Trigonal AcScSeO6 from first principles

This crystal was derived from AcScTeO6 (P312) by replacing Te by Se.

How was it computed?
Our DFT code relaxed the cell in r2SCAN, with our DFT code's soft PAW datasets, plane waves to 590 eV, Gaussian smearing of 0.02 eV. That geometry also served for the hybrid HSE06 (our DFT code) and the hybrid HSE12+SOC (our DFT code). A copy was also relaxed with PBEsol (our DFT code).

Computing times, on virtual CPUs of a shared AMD EPYC server
Method | k-points | One run
r2SCAN (our DFT code) | 5×5×5 | 44 s on 1 CPU
PBEsol (our DFT code) | 5×5×5 | 23 s on 1 CPU
r2SCAN+D3(BJ) (our DFT code) | 5×5×5 | 22 s on 1 CPU
mTASK (VASP) | 5×5×5 | not given
HSE06 (our DFT code) | 3×3×3 | 70 s on 1 CPU
HSE12+SOC (our DFT code) | 3×3×3 | 14 min on 2 CPUs
HSE06+BSE (VASP) | 5×5×5 | not given
One run is the wall time to compute the 9-atom cell from scratch, at fixed geometry with those k-points, plus any analysis of its bands, orbitals and charges, which differs between methods. The time of a method with +BSE in its name includes its semilocal bands and screening, but not the run whose gap it borrows.

HSE12 is a refit of the screened hybrid HSE06, with more exact exchange.

What does the calculation predict?
Band gap (eV): r2SCAN gives 2.80, HSE06 gives 4.00, PBEsol gives 2.17, HSE12+SOC gives 4.46
Formation energy (eV/atom): r2SCAN gives −2.459, PBEsol gives −2.343
Volume per atom (Å³): r2SCAN gives 13.83, PBEsol gives 13.67
Mean static permittivity: r2SCAN gives 15.3, PBEsol gives 16.2
Bulk modulus (GPa): PBEsol gives 133
Harmonic-mean electron mass (m_e): r2SCAN gives 0.574, PBEsol gives 0.555
Harmonic-mean hole mass (m_e): r2SCAN gives 1.39, PBEsol gives 1.35

In r2SCAN the gap is direct; the valence edge is mainly O p. mTASK in the program VASP disagrees on the harmonic-mean electron mass, giving 0.862 m_e. Excitons were added by the Bethe-Salpeter equation (HSE06+BSE, in VASP), on r2SCAN bands moved rigidly to the gap of HSE06. In tests, such excitons' binding energies lay 10 to 90% above those of published calculations. The ions are held still. In a polar crystal their screening weakens the real binding, at times severalfold if it is well under 1 eV. The equation's k-mesh and limited bands can put its refractive index 5% off, or 10% near the absorption edge. HSE06's gap is often 1 to 3 eV too narrow in a wide-gap crystal, and about 1 eV in a thin film, which puts the excitons too low by as much, and an index up to 15% too high. In HSE06+BSE, the lowest direct exciton's binding energy is 0.77 eV and the mean refractive index at 589 nm is 2.01. The binding energy counts from the smallest direct gap, and that exciton is dark or weak.

What is known of its stability?
At 0 K, r2SCAN finds no imaginary vibration at the zone centre, though the machine-learned potential SevenNet-0+D3(BJ) finds it unstable, with imaginary vibration in a supercell of 72 atoms (down to 28i cm⁻¹).

Where are the atoms?
Trigonal, P312 (No. 149), with a = 5.227 Å, c = 5.258 Å
O 6l (0.3736, 0.3101, 0.199)
Sc 1a (0, 0, 0)
Se 1e (2/3, 1/3, 0)
Ac 1d (1/3, 2/3, 1/2)

Ac has 6 O at 2.53 Å; Sc has 6 O at 2.09 Å; Se has 6 O at 1.81 Å.